Relaxed structures: BaAg2GeS4

Films of BaAg2GeS4 were cut with (001), (010) or (100) faces. Each has the bulk's composition, and bare surfaces. Indices refer to the conventional cell of the ordered crystal (I222). The in-plane lattice was held at the bulk's, and all atoms relaxed.

The (010) surface of BaAg2GeS4 (I222), 10.3 Å film, relaxed in HSE06:
24
Lattice="8.1433 0 0 0 6.7645 0 0 0 22.5022" pbc="T T F"
S 1.457 1.174 6.355
S 6.686 5.591 6.355
Ge 0 0 7.537
Ag 1.45 3.238 7.648
Ag 6.693 3.527 7.648
Ba 4.072 0 7.822
S 6.9 1.385 8.834
S 1.243 5.38 8.834
S 2.775 2.087 9.989
S 5.368 4.677 9.989
Ag 2.473 0 11.251
Ag 5.67 0 11.251
Ba 0 3.382 11.251
Ge 4.072 3.382 11.251
S 5.368 2.087 12.513
S 2.775 4.677 12.513
S 1.243 1.385 13.668
S 6.9 5.38 13.668
Ba 4.072 0 14.68
Ag 6.693 3.238 14.854
Ag 1.45 3.527 14.854
Ge 0 0 14.965
S 6.686 1.174 16.148
S 1.457 5.591 16.148

The (010) surface of BaAg2GeS4 (I222), 10.3 Å film, relaxed in PBEsol:
24
Lattice="7.9555 0 0 0 6.6684 0 0 0 22.5022" pbc="T T F"
S 1.414 1.218 6.4
S 6.542 5.451 6.4
Ge 0 0 7.597
Ba 3.978 0 7.847
Ag 1.409 3.167 7.806
Ag 6.547 3.501 7.806
S 6.696 1.364 8.921
S 1.259 5.305 8.921
S 2.685 2.036 9.974
S 5.27 4.633 9.974
Ag 2.458 0 11.251
Ag 5.497 0 11.251
Ba 0 3.334 11.251
Ge 3.978 3.334 11.251
S 5.27 2.036 12.528
S 2.685 4.633 12.528
S 1.259 1.364 13.581
S 6.696 5.305 13.581
Ba 3.978 0 14.655
Ag 6.547 3.167 14.696
Ag 1.409 3.501 14.696
Ge 0 0 14.905
S 6.542 1.218 16.102
S 1.414 5.451 16.102

The (010) surface of BaAg2GeS4 (I222), 10.3 Å film, relaxed in r2SCAN:
24
Lattice="8.0601 0 0 0 6.7445 0 0 0 22.5022" pbc="T T F"
S 1.417 1.204 6.345
S 6.643 5.54 6.345
Ge 0 0 7.545
Ag 1.419 3.232 7.691
Ag 6.641 3.513 7.691
Ba 4.03 0 7.794
S 6.811 1.369 8.862
S 1.249 5.376 8.862
S 2.744 2.077 9.975
S 5.317 4.667 9.975
Ag 2.495 0 11.251
Ag 5.565 0 11.251
Ba 0 3.372 11.251
Ge 4.03 3.372 11.251
S 5.317 2.077 12.528
S 2.744 4.667 12.528
S 1.249 1.369 13.641
S 6.811 5.376 13.641
Ba 4.03 0 14.708
Ag 6.641 3.232 14.811
Ag 1.419 3.513 14.811
Ge 0 0 14.957
S 6.643 1.204 16.157
S 1.417 5.54 16.157
